Triclinic Mg4Cd4P4BrCl3 from first principles

This crystal was modelled from MgCdPCl (I212121; itself made from MgCdTe2 by substitution) by replacing 25% of the Cl by Br in an ordered pattern.

We optimised the atoms and lattice with plane-wave PBE in GPAW. We then ran the hybrid HSE06@PBE (GPAW) and GLLB-SC (GPAW) on the result. For comparison we relaxed it with the machine-learned potential PET-OMat-S.

Computing times, on virtual CPUs of a shared server
Method | k-points | One run
PBE (GPAW) | 3×3×3 | 3.9 min on 6 CPUs
GLLB-SC (GPAW) | 3×3×3 | 7.6 min on 2 CPUs
HSE06@PBE (GPAW) | 2×2×2 | 5.7 min on 4 CPUs
PET-OMat-S | n/a | under 1 s on 1 CPU
One run is the wall time to compute the 16-atom cell from scratch, at fixed geometry with those k-points, plus any analysis of its bands, orbitals and charges, which differs between methods.

The formation energy's elemental references include the Br2 molecule and orthorhombic P.

Band gap (eV): PBE gives 1.74, HSE06@PBE gives 2.37, GLLB-SC gives 3.30
Formation energy (eV/atom): PBE gives −0.768, PET-OMat-S gives −0.799
Volume per atom (Å³): PBE gives 28.44, PET-OMat-S gives 28.57
Bulk modulus (GPa): PET-OMat-S gives 23

In PBE the gap is nearly direct in this ordered cell; the valence edge is mainly P p. Local-orbital PBE+D4 in the program CP2K has no result, as it failed a test of convergence.

At 0 K, PET-OMat-S finds no imaginary vibration at the zone centre.

The crystal is triclinic (P1). Its primitive cell in extended XYZ format, in Å:
16
Lattice="2.9842 3.1519 -5.9912 3.0256 3.1549 6.0137 6.0107 -6.3077 0.0194" pbc="T T T"
Mg 9.081 -1.605 1.536
Mg 3.002 -1.579 1.468
Mg 6.011 4.731 -1.441
Mg 5.947 -1.612 -1.481
P 4.242 0.002 3
P 7.275 -3.167 -2.953
P 7.784 -3.144 3.045
P 4.738 -0.019 -3.008
Br 7.515 -0.138 0.025
Cl 1.503 -0.306 0.001
Cl 4.524 3.438 0.018
Cl 4.491 -2.871 0.014
Cd 9.033 -1.59 -3.635
Cd 6.003 1.568 2.287
Cd 3.004 1.553 -2.269
Cd 5.999 -1.575 3.706